Relaxed structures: In3Ga2BSb6

Biaxial strain was applied to In3Ga2BSb6 in the (11-20) plane. Positive strain is tensile. Indices refer to the conventional cell of the ordered crystal (P3m1). The atoms and the rest of the lattice relaxed, so that the only stress is the imposed one.

In3Ga2BSb6 (P3m1), relaxed in rMS-RPBEl (VASP):
{"group": "P3m1", "cell": {"a": 4.416, "c": 21.851}, "sites": [["B", "1a", 0, 0, 0.8331], ["Ga", "1a", 0, 0, 0.3275], ["Ga", "1c", "2/3", "1/3", 0.165], ["In", "1b", "1/3", "2/3", 0.4978], ["In", "1b", "1/3", "2/3", 0.9928], ["In", "1c", "2/3", "1/3", 0.6777], ["Sb", "1a", 0, 0, 0.2051], ["Sb", "1a", 0, 0, 0.7283], ["Sb", "1b", "1/3", "2/3", 0.3678], ["Sb", "1b", "1/3", "2/3", 0.8629], ["Sb", "1c", "2/3", "1/3", 0.0433], ["Sb", "1c", "2/3", "1/3", 0.5487]]}

In3Ga2BSb6 (P3m1), -2% biaxial strain in the (11-20) plane, relaxed in r2SCAN (VASP):
{"group": "Cm", "cell": {"a": 7.46, "b": 4.464, "c": 21.286, "beta": 90.0}, "sites": [["B", "2a", 0.1701, 0.5, 0.8334], ["Ga", "2a", 0.1671, 0.5, 0.328], ["Ga", "2a", 0.3303, 0, 0.1663], ["In", "2a", 0.328, 0, 0.6775], ["In", "2a", 0.4953, 0.5, 0.9939], ["In", "2a", 0.4998, 0.5, 0.4976], ["Sb", "2a", 0.0039, 0, 0.3668], ["Sb", "2a", 0.1666, 0.5, 0.7272], ["Sb", "2a", 0.1673, 0.5, 0.2049], ["Sb", "2a", 0.3338, 0, 0.0437], ["Sb", "2a", 0.3383, 0, 0.5475], ["Sb", "2a", 0.4995, 0.5, 0.8631]]}

In3Ga2BSb6 (P3m1), -2% biaxial strain in the (11-20) plane, relaxed in PBEsol (GPAW):
{"group": "Cm", "cell": {"a": 7.395, "b": 4.429, "c": 21.143, "beta": 90.0}, "sites": [["B", "2a", 0.1692, 0.5, 0.8337], ["Ga", "2a", 0.1669, 0.5, 0.3283], ["Ga", "2a", 0.3303, 0, 0.1659], ["In", "2a", 0.0001, 0, 0.498], ["In", "2a", 0.3266, 0, 0.6777], ["In", "2a", 0.4963, 0.5, 0.993], ["Sb", "2a", 0.0041, 0, 0.3674], ["Sb", "2a", 0.1655, 0.5, 0.7278], ["Sb", "2a", 0.1677, 0.5, 0.2048], ["Sb", "2a", 0.3351, 0, 0.043], ["Sb", "2a", 0.3389, 0, 0.548], ["Sb", "2a", 0.4993, 0.5, 0.8623]]}

In3Ga2BSb6 (P3m1), -2% biaxial strain in the (11-20) plane, relaxed in rMS-RPBEl (VASP):
{"group": "Cm", "cell": {"a": 7.496, "b": 4.476, "c": 21.413, "beta": 90.0}, "sites": [["B", "2a", 0.1789, 0.5, 0.8331], ["Ga", "2a", 0.154, 0.5, 0.3287], ["Ga", "2a", 0.3206, 0, 0.1662], ["In", "2a", 0.3399, 0, 0.6774], ["In", "2a", 0.4989, 0.5, 0.4981], ["In", "2a", 0.4989, 0.5, 0.9932], ["Sb", "2a", 0.0077, 0, 0.8623], ["Sb", "2a", 0.1574, 0.5, 0.2052], ["Sb", "2a", 0.1781, 0.5, 0.7271], ["Sb", "2a", 0.3366, 0, 0.0433], ["Sb", "2a", 0.3376, 0, 0.5477], ["Sb", "2a", 0.4915, 0.5, 0.3675]]}

In3Ga2BSb6 (P3m1), -1% biaxial strain in the (11-20) plane, relaxed in r2SCAN (VASP):
{"group": "Cm", "cell": {"a": 7.536, "b": 4.429, "c": 21.503, "beta": 90.0}, "sites": [["B", "2a", 0.1687, 0.5, 0.8331], ["Ga", "2a", 0.1668, 0.5, 0.3278], ["Ga", "2a", 0.3308, 0, 0.1659], ["In", "2a", 0.3317, 0, 0.6774], ["In", "2a", 0.4976, 0.5, 0.9936], ["In", "2a", 0.4998, 0.5, 0.4976], ["Sb", "2a", 0.0019, 0, 0.3672], ["Sb", "2a", 0.166, 0.5, 0.2051], ["Sb", "2a", 0.1677, 0.5, 0.7275], ["Sb", "2a", 0.3336, 0, 0.0438], ["Sb", "2a", 0.3357, 0, 0.5479], ["Sb", "2a", 0.4998, 0.5, 0.8632]]}

In3Ga2BSb6 (P3m1), -1% biaxial strain in the (11-20) plane, relaxed in PBEsol (GPAW):
{"group": "Cm", "cell": {"a": 7.471, "b": 4.392, "c": 21.359, "beta": 90.0}, "sites": [["B", "2a", 0.168, 0.5, 0.8334], ["Ga", "2a", 0.1664, 0.5, 0.328], ["Ga", "2a", 0.3318, 0, 0.1656], ["In", "2a", 0.331, 0, 0.6776], ["In", "2a", 0.4982, 0.5, 0.9927], ["In", "2a", 0.4994, 0.5, 0.4979], ["Sb", "2a", 0.0017, 0, 0.3678], ["Sb", "2a", 0.1671, 0.5, 0.2051], ["Sb", "2a", 0.1672, 0.5, 0.728], ["Sb", "2a", 0.3342, 0, 0.0431], ["Sb", "2a", 0.3355, 0, 0.5484], ["Sb", "2a", 0.4995, 0.5, 0.8625]]}

In3Ga2BSb6 (P3m1), +1% biaxial strain in the (11-20) plane, relaxed in r2SCAN (VASP):
{"group": "Cm", "cell": {"a": 7.689, "b": 4.362, "c": 21.938, "beta": 90.0}, "sites": [["B", "2a", 0.3361, 0, 0.1676], ["Ga", "2a", 0.1647, 0.5, 0.8346], ["Ga", "2a", 0.3326, 0, 0.6727], ["In", "2a", 0.1658, 0.5, 0.3228], ["In", "2a", 0.4974, 0.5, 0.0068], ["In", "2a", 0.4996, 0.5, 0.5026], ["Sb", "2a", 0.0008, 0, 0.6323], ["Sb", "2a", 0.1666, 0.5, 0.9559], ["Sb", "2a", 0.1687, 0.5, 0.4516], ["Sb", "2a", 0.3329, 0, 0.7945], ["Sb", "2a", 0.335, 0, 0.272], ["Sb", "2a", 0.4998, 0.5, 0.1366]]}

In3Ga2BSb6 (P3m1), +1% biaxial strain in the (11-20) plane, relaxed in PBEsol (GPAW):
{"group": "Cm", "cell": {"a": 7.622, "b": 4.325, "c": 21.79, "beta": 90.0}, "sites": [["B", "2a", 0.3357, 0, 0.1674], ["Ga", "2a", 0.1653, 0.5, 0.8349], ["Ga", "2a", 0.3327, 0, 0.6722], ["In", "2a", 0.1651, 0.5, 0.3227], ["In", "2a", 0.4982, 0.5, 0.0079], ["In", "2a", 0.4996, 0.5, 0.5024], ["Sb", "2a", 0.0009, 0, 0.6316], ["Sb", "2a", 0.1671, 0.5, 0.9566], ["Sb", "2a", 0.1685, 0.5, 0.4511], ["Sb", "2a", 0.3335, 0, 0.7943], ["Sb", "2a", 0.334, 0, 0.2715], ["Sb", "2a", 0.4995, 0.5, 0.1374]]}

In3Ga2BSb6 (P3m1), +2% biaxial strain in the (11-20) plane, relaxed in r2SCAN (VASP):
{"group": "Cm", "cell": {"a": 7.765, "b": 4.335, "c": 22.155, "beta": 90.0}, "sites": [["B", "2a", 0.3398, 0, 0.168], ["Ga", "2a", 0.1635, 0.5, 0.8348], ["Ga", "2a", 0.3318, 0, 0.6728], ["In", "2a", 0.1656, 0.5, 0.3229], ["In", "2a", 0.4949, 0.5, 0.007], ["In", "2a", 0.4989, 0.5, 0.5026], ["Sb", "2a", 0.0012, 0, 0.632], ["Sb", "2a", 0.166, 0.5, 0.9558], ["Sb", "2a", 0.1699, 0.5, 0.4514], ["Sb", "2a", 0.3329, 0, 0.7943], ["Sb", "2a", 0.3365, 0, 0.2718], ["Sb", "2a", 0.499, 0.5, 0.1365]]}

In3Ga2BSb6 (P3m1), +2% biaxial strain in the (11-20) plane, relaxed in PBEsol (GPAW):
{"group": "Cm", "cell": {"a": 7.697, "b": 4.297, "c": 22.006, "beta": 90.0}, "sites": [["B", "2a", 0.3389, 0, 0.1678], ["Ga", "2a", 0.1638, 0.5, 0.8351], ["Ga", "2a", 0.3321, 0, 0.6723], ["In", "2a", 0.1647, 0.5, 0.3228], ["In", "2a", 0.4956, 0.5, 0.0081], ["In", "2a", 0.4989, 0.5, 0.5024], ["Sb", "2a", 0.0018, 0, 0.6313], ["Sb", "2a", 0.1667, 0.5, 0.9564], ["Sb", "2a", 0.1699, 0.5, 0.4508], ["Sb", "2a", 0.3335, 0, 0.7942], ["Sb", "2a", 0.3354, 0, 0.2712], ["Sb", "2a", 0.4986, 0.5, 0.1374]]}

In3Ga2BSb6 (P3m1), +2% biaxial strain in the (11-20) plane, other dimensions held, relaxed in r2SCAN (VASP):
{"group": "Cm", "cell": {"a": 7.765, "b": 4.395, "c": 22.155, "beta": 90.0}, "sites": [["B", "2a", 0.3372, 0, 0.1682], ["Ga", "2a", 0.1652, 0.5, 0.8347], ["Ga", "2a", 0.3319, 0, 0.6726], ["In", "2a", 0.1661, 0.5, 0.3227], ["In", "2a", 0.4971, 0.5, 0.0067], ["In", "2a", 0.4992, 0.5, 0.5023], ["Sb", "2a", 0.0002, 0, 0.6321], ["Sb", "2a", 0.1665, 0.5, 0.9561], ["Sb", "2a", 0.1685, 0.5, 0.4516], ["Sb", "2a", 0.3333, 0, 0.7944], ["Sb", "2a", 0.3354, 0, 0.2721], ["Sb", "2a", 0.4994, 0.5, 0.1366]]}

In3Ga2BSb6 (P3m1), +2% biaxial strain in the (11-20) plane, other dimensions held, relaxed in PBEsol (GPAW):
{"group": "Cm", "cell": {"a": 7.697, "b": 4.357, "c": 22.006, "beta": 90.0}, "sites": [["B", "2a", 0.337, 0, 0.168], ["Ga", "2a", 0.165, 0.5, 0.835], ["Ga", "2a", 0.3326, 0, 0.6721], ["In", "2a", 0.1658, 0.5, 0.3226], ["In", "2a", 0.4973, 0.5, 0.0078], ["In", "2a", 0.4994, 0.5, 0.5021], ["Sb", "2a", 0.001, 0, 0.6314], ["Sb", "2a", 0.1664, 0.5, 0.9567], ["Sb", "2a", 0.1685, 0.5, 0.451], ["Sb", "2a", 0.3333, 0, 0.7943], ["Sb", "2a", 0.3347, 0, 0.2715], ["Sb", "2a", 0.499, 0.5, 0.1374]]}
